Relaxed structures: Ta3Mo5

Biaxial strain was applied to Ta3Mo5 in the (010) plane. Positive strain is tensile. Indices refer to the conventional cell of the ordered crystal (Pmmm). On the cubic axes of the simpler crystal in which Mo and Ta aren't told apart, (010) is of the type {110}. The atoms and the rest of the lattice relaxed, so that the only stress is the imposed one.

Ta3Mo5 (Pmmm), relaxed in PBEsol (VASP):
{"group": "Pmmm", "cell": {"a": 3.185, "b": 4.474, "c": 9.042}, "sites": [["Mo", "1a", 0, 0, 0], ["Mo", "1c", 0, 0, 0.5], ["Mo", "1f", 0.5, 0.5, 0], ["Mo", "2s", 0.5, 0, 0.2487], ["Ta", "1h", 0.5, 0.5, 0.5], ["Ta", "2r", 0, 0.5, 0.2433]]}

Ta3Mo5 (Pmmm), -3% biaxial strain in the (010) plane, relaxed in r2SCAN (VASP):
{"group": "Pmmm", "cell": {"a": 3.112, "b": 4.639, "c": 8.856}, "sites": [["Mo", "1a", 0, 0, 0], ["Mo", "1c", 0, 0, 0.5], ["Mo", "1f", 0.5, 0.5, 0], ["Mo", "2s", 0.5, 0, 0.2488], ["Ta", "1h", 0.5, 0.5, 0.5], ["Ta", "2r", 0, 0.5, 0.243]]}

Ta3Mo5 (Pmmm), -3% biaxial strain in the (010) plane, relaxed in PBEsol (VASP):
{"group": "Pmmm", "cell": {"a": 3.089, "b": 4.61, "c": 8.771}, "sites": [["Mo", "1a", 0, 0, 0], ["Mo", "1c", 0, 0, 0.5], ["Mo", "1f", 0.5, 0.5, 0], ["Mo", "2s", 0.5, 0, 0.2487], ["Ta", "1h", 0.5, 0.5, 0.5], ["Ta", "2r", 0, 0.5, 0.2435]]}

Ta3Mo5 (Pmmm), -1.5% biaxial strain in the (010) plane, relaxed in r2SCAN (VASP):
{"group": "Pmmm", "cell": {"a": 3.16, "b": 4.565, "c": 8.993}, "sites": [["Mo", "1a", 0, 0, 0], ["Mo", "1c", 0, 0, 0.5], ["Mo", "1f", 0.5, 0.5, 0], ["Mo", "2s", 0.5, 0, 0.2488], ["Ta", "1h", 0.5, 0.5, 0.5], ["Ta", "2r", 0, 0.5, 0.2428]]}

Ta3Mo5 (Pmmm), -1.5% biaxial strain in the (010) plane, relaxed in PBEsol (VASP):
{"group": "Pmmm", "cell": {"a": 3.137, "b": 4.539, "c": 8.907}, "sites": [["Mo", "1a", 0, 0, 0], ["Mo", "1c", 0, 0, 0.5], ["Mo", "1f", 0.5, 0.5, 0], ["Mo", "2s", 0.5, 0, 0.2486], ["Ta", "1h", 0.5, 0.5, 0.5], ["Ta", "2r", 0, 0.5, 0.2433]]}

Ta3Mo5 (Pmmm), +1.5% biaxial strain in the (010) plane, relaxed in r2SCAN (VASP):
{"group": "Pmmm", "cell": {"a": 3.256, "b": 4.433, "c": 9.267}, "sites": [["Mo", "1a", 0, 0, 0], ["Mo", "1c", 0, 0, 0.5], ["Mo", "1f", 0.5, 0.5, 0], ["Mo", "2s", 0.5, 0, 0.2494], ["Ta", "1h", 0.5, 0.5, 0.5], ["Ta", "2r", 0, 0.5, 0.2432]]}

Ta3Mo5 (Pmmm), +1.5% biaxial strain in the (010) plane, relaxed in PBEsol (VASP):
{"group": "Pmmm", "cell": {"a": 3.232, "b": 4.41, "c": 9.178}, "sites": [["Mo", "1a", 0, 0, 0], ["Mo", "1c", 0, 0, 0.5], ["Mo", "1f", 0.5, 0.5, 0], ["Mo", "2s", 0.5, 0, 0.249], ["Ta", "1h", 0.5, 0.5, 0.5], ["Ta", "2r", 0, 0.5, 0.2435]]}

Ta3Mo5 (Pmmm), +3% biaxial strain in the (010) plane, relaxed in r2SCAN (VASP):
{"group": "Pmmm", "cell": {"a": 3.304, "b": 4.369, "c": 9.404}, "sites": [["Mo", "1a", 0, 0, 0], ["Mo", "1c", 0, 0, 0.5], ["Mo", "1f", 0.5, 0.5, 0], ["Mo", "2s", 0.5, 0, 0.2496], ["Ta", "1h", 0.5, 0.5, 0.5], ["Ta", "2r", 0, 0.5, 0.2436]]}

Ta3Mo5 (Pmmm), +3% biaxial strain in the (010) plane, relaxed in PBEsol (VASP):
{"group": "Pmmm", "cell": {"a": 3.28, "b": 4.347, "c": 9.314}, "sites": [["Mo", "1a", 0, 0, 0], ["Mo", "1c", 0, 0, 0.5], ["Mo", "1f", 0.5, 0.5, 0], ["Mo", "2s", 0.5, 0, 0.2492], ["Ta", "1h", 0.5, 0.5, 0.5], ["Ta", "2r", 0, 0.5, 0.2438]]}

Ta3Mo5 (Pmmm), +3% biaxial strain in the (010) plane, other dimensions held, relaxed in r2SCAN (VASP):
{"group": "Pmmm", "cell": {"a": 3.304, "b": 4.497, "c": 9.404}, "sites": [["Mo", "1a", 0, 0, 0], ["Mo", "1c", 0, 0, 0.5], ["Mo", "1f", 0.5, 0.5, 0], ["Mo", "2s", 0.5, 0, 0.2494], ["Ta", "1h", 0.5, 0.5, 0.5], ["Ta", "2r", 0, 0.5, 0.2428]]}

Ta3Mo5 (Pmmm), +3% biaxial strain in the (010) plane, other dimensions held, relaxed in PBEsol (VASP):
{"group": "Pmmm", "cell": {"a": 3.28, "b": 4.474, "c": 9.314}, "sites": [["Mo", "1a", 0, 0, 0], ["Mo", "1c", 0, 0, 0.5], ["Mo", "1f", 0.5, 0.5, 0], ["Mo", "2s", 0.5, 0, 0.2489], ["Ta", "1h", 0.5, 0.5, 0.5], ["Ta", "2r", 0, 0.5, 0.2431]]}
